Relaxed structures: In3AlSb4

In In3AlSb4, every Sb atom was replaced by N, As or Bi. Each began in the structure of In3AlSb4, and the atoms and the lattice relaxed within its symmetry.

In3AlAs4 (P-43m), relaxed in r2SCAN:
{"group": "P-43m", "cell": {"a": 5.995}, "sites": [["Al", "1a", 0, 0, 0], ["As", "4e", 0.2391, 0.2391, 0.7609], ["In", "3c", 0, 0.5, 0.5]]}

In3AlBi4 (P-43m), relaxed in r2SCAN:
{"group": "P-43m", "cell": {"a": 6.658}, "sites": [["Al", "1a", 0, 0, 0], ["Bi", "4e", 0.2416, 0.2416, 0.7584], ["In", "3c", 0, 0.5, 0.5]]}

In3AlBi4 (P-43m), relaxed in PBEsol:
{"group": "P-43m", "cell": {"a": 6.628}, "sites": [["Al", "1a", 0, 0, 0], ["Bi", "4e", 0.2418, 0.2418, 0.7582], ["In", "3c", 0, 0.5, 0.5]]}

In3AlAs4 (P-43m), held on the lattice of In3AlSb4, relaxed in r2SCAN:
{"group": "P-43m", "cell": {"a": 6.456}, "sites": [["Al", "1a", 0, 0, 0], ["As", "4e", 0.2399, 0.2399, 0.7601], ["In", "3c", 0, 0.5, 0.5]]}

In3AlAs4 (P-43m), held on the lattice of In3AlSb4, relaxed in PBEsol:
{"group": "P-43m", "cell": {"a": 6.422}, "sites": [["Al", "1a", 0, 0, 0], ["As", "4e", 0.2403, 0.2403, 0.7597], ["In", "3c", 0, 0.5, 0.5]]}
